Relaxed structures: Co2B

Hydrostatic pressure was applied to Co2B. The atoms and the lattice relaxed at each pressure.

Co2B (I4/mcm), spin-polarized, relaxed in HSE06:
{"group": "I4/mcm", "cell": {"a": 4.903, "c": 4.331}, "sites": [["B", "4a", 0, 0, 0.25], ["Co", "8h", 0.1706, 0.3294, 0.5]]}

Co2B (I4/mcm), at 2.5 GPa, spin-polarized, relaxed in r2SCAN:
{"group": "I4/mcm", "cell": {"a": 4.907, "c": 4.244}, "sites": [["B", "4a", 0, 0, 0.25], ["Co", "8h", 0.1687, 0.3313, 0.5]]}

Co2B (I4/mcm), at 2.5 GPa, spin-polarized, relaxed in PBEsol:
{"group": "I4/mcm", "cell": {"a": 4.891, "c": 4.166}, "sites": [["B", "4a", 0, 0, 0.25], ["Co", "8h", 0.1665, 0.3335, 0.5]]}

Co2B (I4/mcm), at 2.5 GPa, spin-polarized, relaxed in HSE06:
{"group": "I4/mcm", "cell": {"a": 4.889, "c": 4.313}, "sites": [["B", "4a", 0, 0, 0.25], ["Co", "8h", 0.1704, 0.3296, 0.5]]}

Co2B (I4/mcm), at 5 GPa, spin-polarized, relaxed in r2SCAN:
{"group": "I4/mcm", "cell": {"a": 4.895, "c": 4.228}, "sites": [["B", "4a", 0, 0, 0.25], ["Co", "8h", 0.1684, 0.3316, 0.5]]}

Co2B (I4/mcm), at 5 GPa, spin-polarized, relaxed in PBEsol:
{"group": "I4/mcm", "cell": {"a": 4.88, "c": 4.149}, "sites": [["B", "4a", 0, 0, 0.25], ["Co", "8h", 0.1662, 0.3338, 0.5]]}

Co2B (I4/mcm), at 5 GPa, spin-polarized, relaxed in HSE06:
{"group": "I4/mcm", "cell": {"a": 4.877, "c": 4.298}, "sites": [["B", "4a", 0, 0, 0.25], ["Co", "8h", 0.1702, 0.3298, 0.5]]}

Co2B (I4/mcm), at 7.5 GPa, spin-polarized, relaxed in r2SCAN:
{"group": "I4/mcm", "cell": {"a": 4.884, "c": 4.214}, "sites": [["B", "4a", 0, 0, 0.25], ["Co", "8h", 0.1682, 0.3318, 0.5]]}

Co2B (I4/mcm), at 7.5 GPa, spin-polarized, relaxed in PBEsol:
{"group": "I4/mcm", "cell": {"a": 4.87, "c": 4.134}, "sites": [["B", "4a", 0, 0, 0.25], ["Co", "8h", 0.166, 0.334, 0.5]]}

Co2B (I4/mcm), at 7.5 GPa, spin-polarized, relaxed in HSE06:
{"group": "I4/mcm", "cell": {"a": 4.864, "c": 4.282}, "sites": [["B", "4a", 0, 0, 0.25], ["Co", "8h", 0.17, 0.33, 0.5]]}

Co2B (I4/mcm), at 7.5 GPa, spin-polarized, relaxed in HSE12s (doubtful):
{"group": "I4/mcm", "cell": {"a": 5.221, "c": 4.058}, "sites": [["B", "4a", 0, 0, 0.25], ["Co", "8h", 0.1659, 0.3341, 0]]}
